Relaxed structures from a DFT study of Mg on Ta's site in LiTaO3 (R3c)

They can include metastable forms and reference structures, such as a clean host or a free molecule. Learned potentials proposed many of the starting structures, and made any amorphous part.

A periodic cell (Li38MgO114Ta37, charge +1), relaxed in r2SCAN:
190
Lattice="7.706 10.3812 4.6005 12.8434 -1.483 -4.6005 -5.1374 11.8642 -4.6005" pbc="T T T"
O 6.087 10.493 -7.605
O 8.625 11.86 -7.623
O 8.469 8.84 -7.39
Li 5.097 8.917 -7.056
Li 10.415 8.876 -6.897
Li 7.703 13.453 -6.88
Mg 7.577 10.838 -6.423
Ta 10.3 5.851 -6.183
Ta 2.585 10.357 -6.203
Ta 10.282 14.814 -6.174
O 8.024 8.932 -5.98
O 9.04 9.805 -5.39
O 4.309 10.123 -5.262
O 12.208 2.989 -5.201
O 9.283 4.547 -5.222
O 6.82 5.712 -5.224
O 11.972 5.676 -5.244
O 4.595 7.517 -5.208
O 1.61 9.058 -5.188
O 11.754 9.086 -5.237
O -0.923 10.163 -5.211
O 1.946 11.886 -5.209
O 12.19 11.925 -5.207
O 4.138 13.5 -5.196
O 9.28 13.519 -5.205
O 11.93 14.621 -5.212
O 6.787 14.697 -5.203
O 9.654 16.371 -5.217
O 11.86 17.955 -5.202
O 9.725 7.317 -5.121
O 6.948 12.042 -5.133
Li 10.281 2.925 -4.55
Li 2.524 7.359 -4.594
Li 12.84 7.401 -4.572
Li -0.011 11.847 -4.568
Li 5.139 11.846 -4.557
Li 12.778 16.28 -4.578
Li 7.846 7.228 -4.483
Li 7.727 16.306 -4.537
Li 10.335 12.03 -4.431
Ta 15.374 17.621 -3.966
Ta 10.285 -0.013 -3.865
Ta 7.71 4.4 -3.867
Ta 0.001 8.862 -3.881
Ta 2.558 13.305 -3.898
Ta 7.639 13.292 -3.913
Ta 12.862 13.35 -3.87
Ta -2.585 13.383 -3.879
Ta 10.269 17.772 -3.874
Ta 12.814 4.435 -3.849
Ta 10.299 8.796 -3.844
Ta 4.945 8.904 -3.781
O 6.152 7.635 -3.005
O 8.602 8.67 -2.955
O 5.789 10.417 -2.966
O 10.845 10.435 -3.013
O 8.62 -0.206 -2.911
O 5.779 1.524 -2.934
O 10.918 1.534 -2.908
O 3.586 3.137 -2.938
O 8.705 3.099 -2.902
O 13.854 3.135 -2.9
O 6.062 4.236 -2.922
O 11.173 4.239 -2.913
O 3.217 6.015 -2.933
O 8.334 5.965 -2.931
O 13.479 5.966 -2.902
O 11.268 7.531 -2.877
O 1.007 7.555 -2.896
O -1.642 8.643 -2.918
O 13.74 8.674 -2.92
O 3.392 8.755 -2.854
O 0.601 10.424 -2.906
O 16.038 10.414 -2.919
O -1.589 12.048 -2.904
O 3.562 11.998 -2.92
O 8.72 12.037 -2.919
O 13.845 12.018 -2.925
O 0.918 13.136 -2.911
O 11.21 13.139 -2.915
O 16.323 13.127 -2.919
O -1.887 14.919 -2.939
O 3.228 14.856 -2.922
O 8.338 14.922 -2.927
O 13.503 14.9 -2.921
O 16.414 16.418 -2.911
O 1.014 16.47 -2.942
O 6.116 16.487 -2.893
O 11.309 16.496 -2.897
O 3.474 17.596 -2.907
O 8.631 17.606 -2.919
O 13.809 17.639 -2.874
O 10.917 19.332 -2.932
O 6.043 13.17 -2.836
Li 7.701 1.47 -2.27
Li -0.006 5.904 -2.265
Li 5.145 5.93 -2.276
Li 15.42 5.919 -2.257
Li 7.704 10.376 -2.309
Li 12.821 10.377 -2.285
Li -0.004 14.841 -2.274
Li 10.258 14.832 -2.284
Li 10.247 5.895 -2.228
Li 2.487 10.426 -2.188
Li 5.156 14.828 -2.247
Li 15.42 14.785 -2.23
Li 7.687 19.257 -2.247
Ta 0.013 2.958 -1.578
Ta 5.132 2.962 -1.573
Ta 7.7 7.42 -1.582
Ta 17.991 7.412 -1.562
Ta 15.417 11.848 -1.57
Ta -0.021 11.882 -1.587
Ta 5.132 11.863 -1.574
Ta 10.252 11.862 -1.573
Ta 2.599 16.232 -1.636
Ta 7.718 16.257 -1.605
Ta 12.881 16.305 -1.565
Ta 5.144 20.79 -1.568
Ta 10.278 2.955 -1.548
Ta 2.517 7.354 -1.514
Ta 12.875 7.399 -1.545
O 1.696 2.776 -0.693
O 6.674 6.1 -0.662
O 1.91 0.046 -0.6
O 4.15 1.629 -0.645
O 6.788 2.739 -0.62
O 4.493 4.495 -0.62
O 9.611 4.503 -0.62
O 1.578 6.027 -0.584
O 11.844 6.092 -0.59
O 4.211 7.215 -0.628
O 9.337 7.211 -0.627
O 14.517 7.214 -0.613
O 1.897 8.905 -0.585
O 7.05 8.939 -0.624
O 12.195 8.926 -0.608
O 17.329 8.95 -0.644
O 4.111 10.527 -0.618
O 9.274 10.522 -0.627
O 14.411 10.521 -0.611
O 19.541 10.547 -0.638
O 1.613 11.623 -0.616
O 6.776 11.635 -0.623
O 11.918 11.615 -0.647
O 17.055 11.658 -0.634
O 4.463 13.367 -0.6
O 9.646 13.391 -0.612
O 14.75 13.381 -0.621
O 1.565 14.977 -0.63
O 6.689 14.981 -0.62
O 11.859 15.023 -0.603
O 4.211 16.096 -0.624
O 9.367 16.092 -0.628
O 1.887 17.793 -0.611
O 7.099 17.85 -0.628
O 4.126 19.474 -0.551
O 1.662 20.537 -0.587
Li 7.687 4.453 -0.011
Li 15.432 8.896 0.034
Li 20.504 8.927 -0.003
Li 7.702 13.337 0.029
Li 12.829 13.331 0.037
Li 5.188 17.777 0.018
Li 2.585 4.424 0.063
Li 5.13 8.896 0.06
Li 10.274 8.887 0.055
Li 2.546 13.315 0.055
Ta 5.131 5.935 0.724
Ta 10.27 5.928 0.731
Ta 2.565 10.358 0.736
Ta 7.704 10.374 0.722
Ta 12.852 10.375 0.719
Ta 5.129 14.793 0.725
Ta 10.271 14.842 0.73
O 3.497 5.742 1.687
O 5.79 7.46 1.681
O 10.889 7.461 1.698
O 3.573 9.046 1.693
O 8.71 9.055 1.688
O 13.852 9.05 1.707
O 6.067 10.164 1.688
O 11.2 10.17 1.694
O 8.354 11.909 1.662
O 6.146 13.49 1.67
O 8.624 14.636 1.67
O 5.803 16.321 1.671
Li 7.703 7.43 2.279
Li 10.284 11.887 2.329
Li 5.138 11.854 2.351

A periodic cell (Li38MgO114Ta37, charge -2, atomic moments summing to 0.8 μB), relaxed in r2SCAN:
190
Lattice="7.706 10.3812 4.6005 12.8434 -1.483 -4.6005 -5.1374 11.8642 -4.6005" pbc="T T T"
Li 7.704 10.38 -8.992
O 8.383 8.935 -7.562
O 8.633 11.718 -7.573
O 6.099 10.519 -7.544
Li 5.131 8.93 -6.941
Li 10.193 8.97 -6.816
Li 7.674 13.252 -6.828
Mg 7.741 10.431 -6.258
Ta 10.273 5.933 -6.176
Ta 2.573 10.385 -6.183
Ta 10.277 14.82 -6.178
O 12.201 3.007 -5.221
O 9.275 4.597 -5.224
O 6.791 5.725 -5.236
O 11.932 5.707 -5.232
O 9.644 7.429 -5.188
O 4.548 7.501 -5.235
O 11.878 9.038 -5.203
O 1.575 9.06 -5.22
O 9.43 10.149 -5.187
O -0.922 10.172 -5.229
O 4.22 10.163 -5.217
O 1.926 11.914 -5.223
O 12.205 11.907 -5.223
O 7.049 11.994 -5.188
O 4.141 13.507 -5.222
O 9.298 13.527 -5.189
O 11.934 14.632 -5.226
O 6.781 14.675 -5.207
O 9.64 16.366 -5.228
O 11.845 17.967 -5.226
O 6.754 8.975 -5.134
Li 10.274 2.948 -4.557
Li 2.564 7.415 -4.574
Li 7.753 7.365 -4.57
Li 5.183 11.841 -4.643
Li 10.245 11.835 -4.599
Li -0.007 11.864 -4.559
Li 12.852 16.33 -4.575
Li 12.817 7.405 -4.543
Li 7.719 16.303 -4.548
Ta 7.703 4.442 -3.882
Ta 12.838 4.439 -3.868
Ta -0.017 8.87 -3.897
Ta 10.215 8.992 -3.939
Ta 2.574 13.346 -3.876
Ta 7.657 13.253 -3.942
Ta 12.838 13.336 -3.891
Ta -2.608 13.352 -3.854
Ta 10.246 17.819 -3.906
Ta 15.451 17.844 -3.85
Ta 10.301 -0.04 -3.842
Ta 5.094 8.887 -3.837
O 8.613 -0.198 -2.918
O 5.796 1.537 -2.925
O 10.91 1.544 -2.918
O 3.581 3.139 -2.93
O 8.701 3.13 -2.92
O 13.839 3.118 -2.91
O 6.057 4.25 -2.933
O 11.184 4.252 -2.927
O 3.212 5.994 -2.926
O 8.334 5.989 -2.929
O 13.496 5.968 -2.927
O 0.989 7.564 -2.911
O 6.085 7.568 -2.863
O 11.303 7.581 -2.919
O -1.652 8.691 -2.917
O 3.443 8.702 -2.914
O 8.599 8.69 -2.912
O 13.784 8.699 -2.912
O 0.637 10.42 -2.933
O 5.806 10.415 -2.932
O 10.943 10.438 -2.878
O 16.056 10.435 -2.931
O -1.557 12.03 -2.917
O 3.569 12.011 -2.921
O 8.718 12.032 -2.891
O 13.843 12.026 -2.931
O 0.93 13.14 -2.923
O 16.326 13.146 -2.927
O 6.04 13.159 -2.879
O 11.204 13.156 -2.91
O -1.904 14.9 -2.93
O 3.218 14.873 -2.928
O 8.329 14.91 -2.925
O 13.492 14.885 -2.931
O 0.997 16.466 -2.926
O 6.115 16.487 -2.903
O 11.277 16.503 -2.924
O 16.424 16.458 -2.922
O 3.48 17.589 -2.93
O 8.619 17.607 -2.927
O 13.771 17.611 -2.918
O 10.91 19.342 -2.936
Li 7.714 1.485 -2.263
Li -0.01 5.922 -2.258
Li 15.407 5.942 -2.261
Li 10.27 5.958 -2.288
Li 2.545 10.388 -2.256
Li 7.716 10.386 -2.269
Li 12.851 10.383 -2.256
Li 0.003 14.822 -2.272
Li 5.13 14.837 -2.256
Li 10.251 14.842 -2.294
Li 15.418 14.831 -2.272
Li 7.697 19.274 -2.26
Li 5.125 5.915 -2.248
Ta 0.007 2.957 -1.573
Ta 5.139 2.956 -1.574
Ta 10.287 2.968 -1.572
Ta 2.547 7.403 -1.567
Ta 7.699 7.419 -1.579
Ta 12.787 7.423 -1.615
Ta 17.986 7.426 -1.575
Ta -0.009 11.836 -1.59
Ta 5.135 11.88 -1.586
Ta 10.28 11.866 -1.581
Ta 15.425 11.866 -1.574
Ta 2.562 16.327 -1.573
Ta 7.724 16.262 -1.619
Ta 12.857 16.313 -1.616
Ta 5.132 20.766 -1.579
O 1.674 2.773 -0.654
O 1.937 0.051 -0.628
O 4.154 1.641 -0.642
O 6.795 2.763 -0.623
O 4.498 4.505 -0.63
O 9.617 4.506 -0.63
O 1.568 6.069 -0.615
O 6.704 6.088 -0.613
O 11.835 6.085 -0.616
O 4.203 7.21 -0.62
O 9.345 7.217 -0.622
O 14.482 7.203 -0.636
O 1.909 8.934 -0.612
O 7.058 8.949 -0.61
O 12.202 8.953 -0.613
O 17.323 8.959 -0.64
O 4.135 10.531 -0.635
O 9.274 10.547 -0.611
O 14.406 10.543 -0.625
O 19.547 10.548 -0.619
O 1.657 11.653 -0.636
O 6.781 11.655 -0.622
O 11.929 11.675 -0.604
O 17.054 11.67 -0.637
O 4.479 13.382 -0.607
O 9.639 13.408 -0.615
O 14.758 13.4 -0.629
O 1.568 14.985 -0.626
O 6.698 14.985 -0.614
O 11.845 15.023 -0.622
O 4.217 16.096 -0.626
O 9.361 16.116 -0.622
O 1.916 17.835 -0.636
O 7.074 17.842 -0.628
O 4.139 19.419 -0.646
O 1.649 20.552 -0.63
Li 2.585 4.438 0.043
Li 7.706 4.447 0.039
Li 5.132 8.897 0.042
Li 10.276 8.901 0.034
Li 15.402 8.898 0.022
Li 2.558 13.343 0.037
Li 7.709 13.347 0.031
Li 12.841 13.363 0.04
Li 5.143 17.781 0.023
Ta 5.136 5.933 0.723
Ta 10.271 5.932 0.714
Ta 2.572 10.384 0.713
Ta 7.704 10.385 0.723
Ta 12.843 10.388 0.721
Ta 5.14 14.829 0.725
Ta 10.271 14.836 0.714
O 3.489 5.739 1.673
O 5.784 7.468 1.671
O 10.914 7.471 1.664
O 3.578 9.06 1.666
O 8.703 9.058 1.679
O 13.838 9.062 1.686
O 6.055 10.188 1.678
O 11.195 10.181 1.676
O 8.356 11.918 1.673
O 6.142 13.504 1.678
O 8.626 14.632 1.673
O 5.788 16.352 1.675
Li 10.285 11.874 2.348
Li 7.701 7.409 2.352
Li 5.131 11.872 2.358

A periodic cell (Li38MgO114Ta37, atomic moments summing to 0.8 μB), relaxed in r2SCAN:
190
Lattice="7.706 10.3812 4.6005 12.8434 -1.483 -4.6005 -5.1374 11.8642 -4.6005" pbc="T T T"
Li 7.719 10.378 -9.19
O 8.382 9.006 -7.594
O 6.006 10.487 -7.609
O 8.621 11.83 -7.625
Li 5.077 8.893 -7.016
Li 10.258 8.872 -7.028
Li 7.69 13.373 -6.851
Mg 7.588 10.642 -6.519
Ta 10.28 5.92 -6.18
Ta 2.587 10.397 -6.191
Ta 10.288 14.835 -6.177
O 12.205 3.022 -5.214
O 9.281 4.602 -5.217
O 6.824 5.739 -5.219
O 11.945 5.727 -5.225
O 9.662 7.436 -5.162
O 4.639 7.557 -5.225
O 1.611 9.076 -5.194
O 11.707 9.128 -5.224
O -0.912 10.179 -5.225
O 4.304 10.157 -5.25
O 1.944 11.906 -5.212
O 12.185 11.947 -5.222
O 7.017 12.045 -5.233
O 4.138 13.509 -5.2
O 9.303 13.537 -5.197
O 6.789 14.697 -5.212
O 11.937 14.66 -5.21
O 9.653 16.388 -5.222
O 11.854 17.978 -5.207
O 7.595 9.237 -5.057
O 8.776 9.889 -5.015
Li 10.277 2.953 -4.559
Li 2.543 7.387 -4.598
Li 12.854 7.418 -4.58
Li 0.004 11.864 -4.581
Li 5.176 11.857 -4.617
Li 12.88 16.355 -4.572
Li 7.736 16.294 -4.535
Li 7.794 7.288 -4.426
Li 10.346 12.05 -4.42
Ta 7.642 13.266 -3.956
Ta 10.27 -0.001 -3.882
Ta 7.708 4.427 -3.866
Ta -0.002 8.872 -3.903
Ta -2.599 13.396 -3.887
Ta 2.569 13.359 -3.868
Ta 12.866 13.369 -3.887
Ta 10.279 17.784 -3.867
Ta 15.456 17.879 -3.854
Ta 12.815 4.446 -3.85
Ta 10.332 8.782 -3.784
Ta 4.991 8.926 -3.788
O 6.168 7.648 -2.966
O 5.807 10.439 -2.956
O 10.878 10.437 -2.984
O 8.598 -0.181 -2.928
O 5.78 1.538 -2.939
O 10.906 1.547 -2.921
O 3.585 3.146 -2.942
O 8.703 3.12 -2.908
O 13.841 3.143 -2.899
O 6.059 4.256 -2.926
O 11.173 4.253 -2.918
O 3.222 6.031 -2.941
O 8.335 5.981 -2.913
O 13.499 5.971 -2.901
O 11.284 7.483 -2.872
O 1.01 7.573 -2.907
O -1.641 8.681 -2.923
O 13.732 8.676 -2.936
O 3.428 8.762 -2.875
O 0.592 10.434 -2.907
O 16.029 10.437 -2.938
O -1.621 12.049 -2.9
O 3.55 12.017 -2.909
O 8.726 12.029 -2.935
O 13.839 12.035 -2.932
O 0.901 13.144 -2.922
O 6.038 13.162 -2.882
O 11.209 13.151 -2.924
O 16.322 13.152 -2.925
O -1.893 14.925 -2.938
O 3.207 14.88 -2.919
O 8.332 14.908 -2.932
O 13.512 14.903 -2.911
O 1.002 16.487 -2.923
O 6.118 16.479 -2.888
O 11.297 16.503 -2.888
O 16.431 16.506 -2.901
O 3.484 17.595 -2.917
O 8.63 17.607 -2.925
O 13.784 17.626 -2.914
O 10.911 19.342 -2.924
O 8.701 8.663 -2.793
Li 7.697 1.489 -2.259
Li -0.019 5.928 -2.266
Li 5.144 5.945 -2.269
Li 15.429 5.929 -2.258
Li 7.717 10.38 -2.263
Li 12.839 10.387 -2.277
Li 5.125 14.84 -2.253
Li 10.259 14.839 -2.292
Li 15.441 14.848 -2.266
Li 0.008 14.853 -2.276
Li 7.705 19.267 -2.255
Li 10.244 5.881 -2.201
Li 2.486 10.437 -2.206
Ta 0.005 2.976 -1.582
Ta 5.132 2.974 -1.575
Ta 10.281 2.958 -1.557
Ta 17.976 7.436 -1.579
Ta -0.044 11.892 -1.607
Ta 5.13 11.886 -1.584
Ta 10.26 11.876 -1.576
Ta 15.408 11.876 -1.58
Ta 7.723 16.251 -1.619
Ta 12.903 16.325 -1.587
Ta 2.566 16.351 -1.565
Ta 5.145 20.78 -1.585
Ta 2.523 7.372 -1.53
Ta 7.704 7.421 -1.542
Ta 12.892 7.394 -1.535
O 1.687 2.797 -0.685
O 17.305 8.981 -0.673
O 17.05 11.684 -0.652
O 1.943 0.072 -0.644
O 4.158 1.644 -0.642
O 6.789 2.755 -0.626
O 4.485 4.506 -0.625
O 9.627 4.51 -0.625
O 1.572 6.054 -0.593
O 6.683 6.081 -0.634
O 11.865 6.087 -0.584
O 4.212 7.223 -0.641
O 9.344 7.2 -0.59
O 14.53 7.235 -0.61
O 1.901 8.929 -0.612
O 7.04 8.944 -0.6
O 12.204 8.934 -0.626
O 4.107 10.549 -0.629
O 14.408 10.539 -0.628
O 9.267 10.55 -0.623
O 19.545 10.564 -0.632
O 1.587 11.635 -0.623
O 11.921 11.638 -0.65
O 6.776 11.652 -0.629
O 4.477 13.389 -0.604
O 9.647 13.408 -0.619
O 14.752 13.404 -0.621
O 1.565 14.996 -0.624
O 6.698 14.99 -0.607
O 11.864 15.052 -0.608
O 4.218 16.108 -0.62
O 9.372 16.106 -0.633
O 1.93 17.857 -0.623
O 7.099 17.851 -0.631
O 4.149 19.446 -0.633
O 1.649 20.563 -0.647
Li 7.704 4.447 0.039
Li 10.277 8.899 0.049
Li 15.428 8.918 0.042
Li 2.545 13.338 0.031
Li 7.702 13.35 0.033
Li 12.829 13.355 0.034
Li 5.157 17.8 0.013
Li 2.583 4.441 0.059
Li 5.117 8.909 0.056
Ta 5.133 5.942 0.724
Ta 10.279 5.931 0.739
Ta 2.556 10.382 0.721
Ta 7.697 10.39 0.726
Ta 12.854 10.385 0.715
Ta 5.13 14.834 0.723
Ta 10.278 14.858 0.72
O 3.485 5.751 1.674
O 5.771 7.48 1.664
O 10.921 7.472 1.677
O 3.56 9.059 1.67
O 8.707 9.071 1.679
O 13.852 9.064 1.7
O 6.05 10.195 1.675
O 11.199 10.179 1.66
O 8.348 11.929 1.664
O 6.142 13.518 1.676
O 8.631 14.653 1.668
O 5.781 16.36 1.688
Li 5.121 11.879 2.337
Li 10.281 11.88 2.329
Li 7.694 7.429 2.357

A periodic cell (Li38MgO114Ta37, charge +3, atomic moments summing to 1.6 μB), relaxed in r2SCAN:
190
Lattice="7.706 10.3812 4.6005 12.8434 -1.483 -4.6005 -5.1374 11.8642 -4.6005" pbc="T T T"
O 8.595 11.758 -7.616
O 6.093 10.529 -7.538
O 8.228 8.774 -7.291
Li 7.715 13.402 -6.98
Li 5.015 9.046 -6.947
Li 10.382 8.798 -6.803
O 7.237 8.227 -6.366
Mg 7.711 10.579 -6.394
Ta 10.257 5.904 -6.176
Ta 2.549 10.361 -6.198
Ta 10.236 14.798 -6.184
O 4.279 10.104 -5.269
O 12.178 3.002 -5.196
O 9.259 4.597 -5.213
O 6.792 5.701 -5.214
O 11.916 5.703 -5.223
O 4.576 7.497 -5.188
O 9.669 7.458 -5.213
O 1.592 9.047 -5.189
O 11.748 9.096 -5.228
O -0.912 10.168 -5.231
O 1.913 11.884 -5.197
O 12.185 11.929 -5.185
O 4.108 13.48 -5.202
O 9.225 13.489 -5.224
O 6.773 14.549 -5.211
O 11.893 14.589 -5.228
O 9.647 16.346 -5.19
O 11.872 17.95 -5.2
O 9.268 10.243 -5.108
O 6.925 11.861 -5.085
Li 12.709 16.227 -4.703
Li 12.786 -1.41 -4.599
Li 10.261 2.936 -4.561
Li 2.493 7.353 -4.566
Li 12.83 7.406 -4.56
Li -0.027 11.85 -4.563
Li 7.709 16.297 -4.566
Li 7.834 7.232 -4.486
Li 5.056 11.815 -4.538
Li 10.26 11.913 -4.532
Ta 15.535 17.619 -4.2
Ta 7.685 4.407 -3.862
Ta 12.791 4.449 -3.851
Ta 0.004 8.909 -3.86
Ta -2.608 13.348 -3.869
Ta 2.532 13.3 -3.902
Ta 12.837 13.366 -3.859
Ta 10.263 17.799 -3.895
Ta 10.274 -0.031 -3.842
Ta 4.929 8.896 -3.779
Ta 10.3 8.869 -3.824
Ta 7.7 13.381 -3.83
O 6.141 7.635 -2.996
O 8.587 8.709 -2.977
O 5.793 10.431 -3.008
O 8.701 11.993 -2.953
O 8.602 -0.206 -2.9
O 5.773 1.53 -2.923
O 10.92 1.521 -2.899
O 3.56 3.14 -2.914
O 8.697 3.099 -2.9
O 13.831 3.138 -2.907
O 6.048 4.235 -2.904
O 11.168 4.23 -2.886
O 3.187 6.01 -2.936
O 8.329 5.977 -2.938
O 13.47 5.971 -2.906
O 11.263 7.542 -2.881
O 0.988 7.568 -2.899
O -1.651 8.664 -2.93
O 13.744 8.679 -2.907
O 0.606 10.44 -2.9
O 10.929 10.41 -2.882
O 16.027 10.427 -2.922
O -1.63 12.01 -2.876
O 3.554 12.003 -2.921
O 13.83 12.049 -2.912
O 0.889 13.144 -2.909
O 16.314 13.143 -2.915
O 6.066 13.166 -2.856
O 11.19 13.158 -2.902
O 3.219 14.842 -2.911
O -1.934 14.891 -2.932
O 8.376 14.893 -2.91
O 13.487 14.964 -2.938
O 1 16.476 -2.938
O 6.153 16.467 -2.915
O 16.401 16.456 -2.944
O 11.398 16.57 -2.908
O 3.481 17.583 -2.915
O 8.651 17.577 -2.905
O 10.89 19.353 -2.942
O 3.385 8.761 -2.838
O 13.995 17.911 -2.658
Li 7.687 1.472 -2.282
Li -0.055 5.93 -2.251
Li 5.116 5.925 -2.263
Li 15.4 5.922 -2.28
Li 7.679 10.375 -2.261
Li 12.855 10.388 -2.286
Li 5.166 14.827 -2.253
Li 10.26 14.837 -2.254
Li 15.404 14.836 -2.255
Li -0.042 14.858 -2.265
Li 7.686 19.243 -2.253
Li 10.24 5.904 -2.237
Li 2.483 10.432 -2.165
Ta 2.59 16.206 -1.659
Ta 5.113 2.949 -1.558
Ta 10.247 2.927 -1.567
Ta -0.025 2.963 -1.562
Ta 7.683 7.418 -1.596
Ta 12.848 7.406 -1.559
Ta 17.991 7.414 -1.572
Ta -0.033 11.908 -1.573
Ta 5.117 11.867 -1.575
Ta 10.278 11.86 -1.565
Ta 15.427 11.873 -1.574
Ta 7.704 16.313 -1.564
Ta 2.494 7.354 -1.515
Ta 12.82 16.246 -1.505
O 1.654 2.746 -0.669
O 1.891 -0.005 -0.585
O 4.123 1.617 -0.633
O 6.772 2.744 -0.607
O 4.474 4.489 -0.611
O 9.63 4.473 -0.605
O 1.545 6.036 -0.585
O 6.67 6.111 -0.649
O 11.838 6.083 -0.6
O 4.19 7.2 -0.63
O 9.323 7.192 -0.627
O 14.508 7.201 -0.62
O 1.891 8.911 -0.577
O 7.058 8.936 -0.617
O 12.194 8.929 -0.593
O 17.335 8.938 -0.625
O 4.113 10.531 -0.623
O 9.265 10.542 -0.62
O 14.4 10.528 -0.617
O 19.512 10.548 -0.631
O 1.601 11.624 -0.613
O 6.767 11.629 -0.632
O 11.913 11.655 -0.606
O 17.04 11.663 -0.622
O 4.469 13.377 -0.61
O 9.627 13.398 -0.61
O 14.744 13.388 -0.607
O 1.548 14.992 -0.62
O 6.688 14.997 -0.619
O 11.851 14.981 -0.578
O 4.197 16.107 -0.626
O 9.37 16.087 -0.634
O 1.822 17.787 -0.607
O 7.088 17.854 -0.624
O 4.221 19.403 -0.61
O 1.675 20.538 -0.58
Li 7.676 4.462 -0.047
Li 10.258 8.881 -0.017
Li 15.439 8.889 0.009
Li 7.677 13.33 0.034
Li 2.549 4.406 0.05
Li 5.125 8.886 0.051
Li 2.534 13.32 0.061
Li 12.829 13.321 0.094
Li 5.249 17.719 0.055
Ta 5.093 5.923 0.72
Ta 10.282 5.914 0.721
Ta 2.559 10.362 0.741
Ta 7.704 10.397 0.721
Ta 12.888 10.383 0.694
Ta 5.121 14.814 0.726
Ta 10.218 14.825 0.759
O 3.476 5.728 1.703
O 5.767 7.46 1.665
O 10.904 7.459 1.675
O 3.574 9.057 1.703
O 8.719 9.059 1.673
O 13.829 9.052 1.714
O 6.07 10.162 1.699
O 11.197 10.207 1.684
O 8.337 11.927 1.666
O 6.128 13.503 1.673
O 8.591 14.65 1.693
O 5.766 16.355 1.669
Li 7.699 7.422 1.881
Li 10.253 11.932 2.333
Li 5.126 11.856 2.362
Ta 10.346 8.988 2.944
